Relaxed structures: Hf5CN4

In Hf5CN4, every N atom was replaced by B, O, P or As. Each began in the structure of Hf5CN4, and the atoms and the lattice relaxed within its symmetry.

Hf5CO4 (R-3m), held on the lattice of Hf5CN4, relaxed in PBEsol (Quantum ESPRESSO):
{"group": "R-3m", "cell": {"a": 3.201, "c": 39.075}, "sites": [["C", "3b", 0, 0, 0.5], ["Hf", "3a", 0, 0, 0], ["Hf", "6c", 0, 0, 0.1982], ["Hf", "6c", 0, 0, 0.3983], ["O", "6c", 0, 0, 0.0985], ["O", "6c", 0, 0, 0.3009]]}
